Relaxed structures: C6H6AlIO2

Hydrostatic pressure was applied to C6H6AlIO2. The atoms and the lattice relaxed at each pressure.

C6H6AlIO2 (P-1), at 0.5 GPa, relaxed in HSE06+D3 (VASP):
{"group": "P-1", "cell": {"a": 5.22, "b": 7.652, "c": 9.946, "alpha": 74.19, "beta": 89.93, "gamma": 85.16}, "sites": [["Al", "2i", 0.4752, 0.7604, 0.4241], ["C", "2i", 0.2742, 0.7122, 0.7022], ["C", "2i", 0.3057, 0.5703, 0.6388], ["C", "2i", 0.33, 0.5601, 0.2153], ["C", "2i", 0.3491, 0.4143, 0.1564], ["C", "2i", 0.4539, 0.723, 0.8012], ["C", "2i", 0.4935, 0.571, 0.3229], ["H", "2i", 0.0543, 0.8902, 0.4014], ["H", "2i", 0.1107, 0.8124, 0.6741], ["H", "2i", 0.1536, 0.5599, 0.567], ["H", "2i", 0.2134, 0.4085, 0.0759], ["H", "2i", 0.2406, 0.0969, 0.4706], ["H", "2i", 0.439, 0.8356, 0.848], ["I", "2i", 0.0557, 0.7755, 0.1187], ["O", "2i", 0.2289, 0.9301, 0.3899], ["O", "2i", 0.2357, 0.1835, 0.5285]]}

C6H6AlIO2 (P-1), at 0.5 GPa, relaxed in rVV10 (our DFT code):
{"group": "P-1", "cell": {"a": 5.193, "b": 7.719, "c": 9.823, "alpha": 74.28, "beta": 88.72, "gamma": 84.4}, "sites": [["Al", "2i", 0.4846, 0.7638, 0.4158], ["C", "2i", 0.2736, 0.7169, 0.707], ["C", "2i", 0.3005, 0.5732, 0.6437], ["C", "2i", 0.3291, 0.5586, 0.2123], ["C", "2i", 0.3426, 0.4116, 0.1538], ["C", "2i", 0.4588, 0.7274, 0.8046], ["C", "2i", 0.4983, 0.5706, 0.3178], ["H", "2i", 0.0608, 0.8952, 0.3952], ["H", "2i", 0.1092, 0.8187, 0.6799], ["H", "2i", 0.1452, 0.5642, 0.5729], ["H", "2i", 0.2025, 0.4054, 0.0748], ["H", "2i", 0.2369, 0.102, 0.4688], ["H", "2i", 0.4473, 0.8411, 0.8509], ["I", "2i", 0.0494, 0.7802, 0.1136], ["O", "2i", 0.2244, 0.1877, 0.5295], ["O", "2i", 0.2371, 0.9373, 0.3831]]}

C6H6AlIO2 (P-1), at 0.5 GPa, relaxed in r2SCAN+D3(BJ) (our DFT code):
{"group": "P-1", "cell": {"a": 5.185, "b": 7.639, "c": 9.853, "alpha": 73.9, "beta": 88.96, "gamma": 84.85}, "sites": [["Al", "2i", 0.4764, 0.7588, 0.426], ["C", "2i", 0.2691, 0.7166, 0.7018], ["C", "2i", 0.3014, 0.5738, 0.6382], ["C", "2i", 0.3322, 0.5566, 0.2168], ["C", "2i", 0.3505, 0.41, 0.1579], ["C", "2i", 0.4507, 0.728, 0.8001], ["C", "2i", 0.4964, 0.5691, 0.3235], ["H", "2i", 0.0578, 0.8931, 0.3982], ["H", "2i", 0.1046, 0.8172, 0.674], ["H", "2i", 0.1476, 0.5629, 0.5676], ["H", "2i", 0.2132, 0.4039, 0.0783], ["H", "2i", 0.2387, 0.1002, 0.4693], ["H", "2i", 0.4361, 0.8413, 0.8464], ["I", "2i", 0.0537, 0.775, 0.119], ["O", "2i", 0.2316, 0.187, 0.5275], ["O", "2i", 0.2334, 0.9333, 0.3867]]}

C6H6AlIO2 (P-1), at 1 GPa, relaxed in HSE06+D3 (VASP):
{"group": "P-1", "cell": {"a": 5.17, "b": 7.633, "c": 9.752, "alpha": 74.01, "beta": 89.06, "gamma": 84.6}, "sites": [["Al", "2i", 0.4779, 0.7591, 0.4244], ["C", "2i", 0.2755, 0.7167, 0.706], ["C", "2i", 0.3033, 0.5735, 0.642], ["C", "2i", 0.3266, 0.56, 0.2137], ["C", "2i", 0.3414, 0.4127, 0.1548], ["C", "2i", 0.4608, 0.7268, 0.8037], ["C", "2i", 0.4951, 0.57, 0.3207], ["H", "2i", 0.0562, 0.8921, 0.3997], ["H", "2i", 0.1109, 0.8185, 0.6793], ["H", "2i", 0.1475, 0.5648, 0.5709], ["H", "2i", 0.2014, 0.4075, 0.0751], ["H", "2i", 0.2394, 0.099, 0.4684], ["H", "2i", 0.4505, 0.8406, 0.8502], ["I", "2i", 0.0524, 0.779, 0.1168], ["O", "2i", 0.2313, 0.186, 0.5274], ["O", "2i", 0.232, 0.9326, 0.3873]]}

C6H6AlIO2 (P-1), at 1 GPa, relaxed in rVV10 (our DFT code):
{"group": "P-1", "cell": {"a": 5.151, "b": 7.684, "c": 9.689, "alpha": 74.01, "beta": 88.25, "gamma": 84.25}, "sites": [["Al", "2i", 0.4853, 0.7628, 0.4165], ["C", "2i", 0.2716, 0.7193, 0.7088], ["C", "2i", 0.2982, 0.5752, 0.6448], ["C", "2i", 0.3273, 0.5576, 0.2114], ["C", "2i", 0.3402, 0.4099, 0.1525], ["C", "2i", 0.4595, 0.7299, 0.8062], ["C", "2i", 0.4988, 0.5695, 0.317], ["H", "2i", 0.0611, 0.8967, 0.3932], ["H", "2i", 0.1055, 0.8215, 0.6825], ["H", "2i", 0.1406, 0.5663, 0.5742], ["H", "2i", 0.1983, 0.4038, 0.0734], ["H", "2i", 0.2357, 0.1034, 0.4666], ["H", "2i", 0.4489, 0.8443, 0.8527], ["I", "2i", 0.0461, 0.7806, 0.1126], ["O", "2i", 0.2218, 0.1888, 0.5287], ["O", "2i", 0.2389, 0.9395, 0.3798]]}

C6H6AlIO2 (P-1), at 1 GPa, relaxed in r2SCAN+D3(BJ) (our DFT code):
{"group": "P-1", "cell": {"a": 5.133, "b": 7.627, "c": 9.671, "alpha": 73.96, "beta": 88.2, "gamma": 84.3}, "sites": [["Al", "2i", 0.4806, 0.7579, 0.4258], ["C", "2i", 0.2724, 0.7212, 0.706], ["C", "2i", 0.3001, 0.5775, 0.6413], ["C", "2i", 0.3283, 0.5568, 0.215], ["C", "2i", 0.3416, 0.4093, 0.1558], ["C", "2i", 0.4595, 0.7311, 0.8033], ["C", "2i", 0.4973, 0.5678, 0.3216], ["H", "2i", 0.0605, 0.8944, 0.3971], ["H", "2i", 0.1072, 0.8237, 0.6794], ["H", "2i", 0.1424, 0.5686, 0.5712], ["H", "2i", 0.2003, 0.4042, 0.0766], ["H", "2i", 0.2363, 0.1029, 0.4667], ["H", "2i", 0.4495, 0.8455, 0.8496], ["I", "2i", 0.0494, 0.7785, 0.1176], ["O", "2i", 0.2252, 0.19, 0.5263], ["O", "2i", 0.2374, 0.9355, 0.3844]]}

C6H6AlIO2 (P-1), at 2 GPa, relaxed in HSE06+D3 (VASP):
{"group": "P-1", "cell": {"a": 5.104, "b": 7.574, "c": 9.521, "alpha": 73.66, "beta": 88.24, "gamma": 84.21}, "sites": [["Al", "2i", 0.4804, 0.7581, 0.4249], ["C", "2i", 0.2735, 0.7209, 0.7108], ["C", "2i", 0.2993, 0.5771, 0.645], ["C", "2i", 0.3229, 0.5592, 0.2119], ["C", "2i", 0.3357, 0.4112, 0.1519], ["C", "2i", 0.4642, 0.7303, 0.808], ["C", "2i", 0.4959, 0.5681, 0.3193], ["H", "2i", 0.0567, 0.8942, 0.3978], ["H", "2i", 0.106, 0.8235, 0.6858], ["H", "2i", 0.1396, 0.5691, 0.5742], ["H", "2i", 0.1923, 0.4064, 0.072], ["H", "2i", 0.2375, 0.1012, 0.4652], ["H", "2i", 0.4556, 0.8449, 0.8552], ["I", "2i", 0.0464, 0.7819, 0.115], ["O", "2i", 0.2259, 0.1883, 0.5263], ["O", "2i", 0.2345, 0.9362, 0.383]]}

C6H6AlIO2 (P-1), at 2 GPa, relaxed in rVV10 (our DFT code):
{"group": "P-1", "cell": {"a": 5.054, "b": 7.693, "c": 9.4, "alpha": 74.72, "beta": 86.68, "gamma": 82.83}, "sites": [["Al", "2i", 0.4934, 0.7591, 0.4179], ["C", "2i", 0.2837, 0.7285, 0.7177], ["C", "2i", 0.3001, 0.5838, 0.6511], ["C", "2i", 0.3156, 0.5588, 0.2101], ["C", "2i", 0.3188, 0.4113, 0.1492], ["C", "2i", 0.4818, 0.7339, 0.8133], ["C", "2i", 0.4971, 0.566, 0.3147], ["H", "2i", 0.0662, 0.8982, 0.3933], ["H", "2i", 0.1171, 0.835, 0.6945], ["H", "2i", 0.1343, 0.58, 0.5822], ["H", "2i", 0.1693, 0.4088, 0.0711], ["H", "2i", 0.232, 0.1095, 0.4614], ["H", "2i", 0.4809, 0.8487, 0.8609], ["I", "2i", 0.0351, 0.788, 0.1134], ["O", "2i", 0.2101, 0.1969, 0.5251], ["O", "2i", 0.2464, 0.9413, 0.3784]]}

C6H6AlIO2 (P-1), at 2 GPa, relaxed in r2SCAN+D3(BJ) (our DFT code):
{"group": "P-1", "cell": {"a": 5.042, "b": 7.605, "c": 9.398, "alpha": 74.5, "beta": 86.93, "gamma": 83.24}, "sites": [["Al", "2i", 0.4874, 0.7552, 0.4268], ["C", "2i", 0.281, 0.7291, 0.7149], ["C", "2i", 0.3007, 0.5845, 0.6477], ["C", "2i", 0.3181, 0.5576, 0.2128], ["C", "2i", 0.3238, 0.4099, 0.1514], ["C", "2i", 0.4772, 0.7351, 0.8109], ["C", "2i", 0.496, 0.5649, 0.3188], ["H", "2i", 0.065, 0.8954, 0.3972], ["H", "2i", 0.1146, 0.835, 0.6913], ["H", "2i", 0.1359, 0.5796, 0.5786], ["H", "2i", 0.1762, 0.4077, 0.0727], ["H", "2i", 0.232, 0.1076, 0.4623], ["H", "2i", 0.4748, 0.8499, 0.8586], ["I", "2i", 0.04, 0.7852, 0.1172], ["O", "2i", 0.2143, 0.1965, 0.5235], ["O", "2i", 0.2441, 0.9376, 0.383]]}
